Relaxed structures: Sn2SSe3

In a sheet of Sn2SSe3, every Sn atom was replaced by Ti or Zr. Each began in the structure of Sn2SSe3, and the atoms and the in-plane lattice relaxed within its symmetry.

A sheet of Ti2SSe3, relaxed in LDA (GPAW):
12
Lattice="6.8096 0 0 -3.4048 5.8973 0 0 0 16.125" pbc="T T F"
Se 1.699 0.981 6.5
Se 5.11 0.981 6.5
Se 3.405 3.935 6.5
S 0 3.932 6.711
Ti 0 0 8.063
Ti 3.405 0 8.063
Ti -1.702 2.949 8.063
Ti 1.702 2.949 8.063
S 3.405 1.966 9.414
Se 0 1.962 9.625
Se -1.706 4.916 9.625
Se 1.706 4.916 9.625

A sheet of Zr2SSe3, relaxed in LDA (GPAW):
12
Lattice="7.3516 0 0 -3.6758 6.3667 0 0 0 16.2631" pbc="T T F"
Se 1.834 1.059 6.545
Se 5.518 1.059 6.545
Se 3.676 4.249 6.545
S 0 4.244 6.751
Zr 0 0 8.132
Zr 3.676 0 8.132
Zr -1.838 3.183 8.132
Zr 1.838 3.183 8.132
S 3.676 2.122 9.512
Se 0 2.118 9.718
Se -1.842 5.308 9.718
Se 1.842 5.308 9.718
